Crystal record: Fe5AgPt3Ni (Pmm2)

Fe5AgPt3Ni was built from Co5Pt4Ni (Pmmm) by replacing Co by Fe, then replacing 25% of the Pt by Ag in an ordered pattern.

The geometry is from PBEsol (our DFT code, 420 eV cutoff) under symmetry constraints. Single-point runs followed with the hybrid HSE06 (our DFT code) and r2SCAN (VASP). Values from the machine-learned potential PET-OMat-S follow a separate relaxation.

Computing times, on virtual CPUs of a shared AMD EPYC server
Method | k-points | One run
PBEsol (our DFT code) | 12×9×3 | 2.8 min on 1 CPU
r2SCAN (VASP) | 12×9×3 | not given
HSE06 (our DFT code) | 11×9×3 | 4.8 min on 16 CPUs
HISS (our DFT code) | 11×9×3 | 4 min on 16 CPUs
PET-OMat-S | n/a | under 1 s on 1 CPU
PBEsol+DMFT (w2dynamics) | 14×10×4 | not given
One run is the wall time to compute the 10-atom cell from scratch, at fixed geometry with those k-points, plus any analysis of its bands, orbitals and charges, which differs between methods. DMFT's k-points and times are for primitive cells, which can have fewer atoms, and one run covers its bands and all the iterations of its loop.

HSE06 tends to make a metal's bands too wide and its moments too large, so a GGA is often nearer to measurement. The density of states is a broadened average over interpolated bands, and can be 20% or more from the value at the Fermi level itself. Bulk Fe5AgPt3Ni was computed with parallel spins. At its relaxed geometry under PBEsol, the lower of two antiparallel starts ends about 20 meV per magnetic atom higher, and no other order was tried.

Orthorhombic, Pmm2 (No. 25), with a = 2.663 Å, b = 3.712 Å, c = 13.246 Å
Fe 1a (0, 0, 0.9909), 1a (0, 0, 0.2130), 1a (0, 0, 0.7945), 1a (0, 0, 0.4099), 1a (0, 0, 0.5919)
Ni 1d (1/2, 1/2, 0.5003)
Ag 1d (1/2, 1/2, 0.1023)
Pt 1d (1/2, 1/2, 0.8966), 1d (1/2, 1/2, 0.3090), 1d (1/2, 1/2, 0.6914)

Property | Method and value
Formation energy (eV/atom) | PBEsol gives −0.040, PET-OMat-S gives −0.072
Spin moment per atom (μB) | PBEsol gives 1.57, HSE06 gives 1.79, r2SCAN gives 1.70
Volume per atom (Å³) | PBEsol gives 13.09, PET-OMat-S gives 13.15
Bulk modulus (GPa) | PET-OMat-S gives 120
Density of states within 0.4 eV of E_F (states/eV per atom) | PBEsol gives 0.77, HSE06 gives 0.40, r2SCAN gives 0.58

It has no band gap in PBEsol, and the states at the Fermi level are mainly Fe d. It has none in HSE06 or HISS either. The force field EAM disagrees on the bulk modulus, giving 169 GPa. Dynamical mean-field theory (PBEsol+DMFT in w2dynamics; U = 6.6 eV and J = 0.82 eV on Fe d; U = 8.5 eV and J = 0.93 eV on Ni d) describes the paramagnet at 600 K. Such results depend on U and J. The paramagnet is a bad metal, in which d electrons of Fe scatter too strongly to form quasiparticles, so it has no mass enhancement. It has unscreened d moments of up to 2.6 μB.

At 0 K, PET-OMat-S finds no imaginary vibration in a supercell of 80 atoms.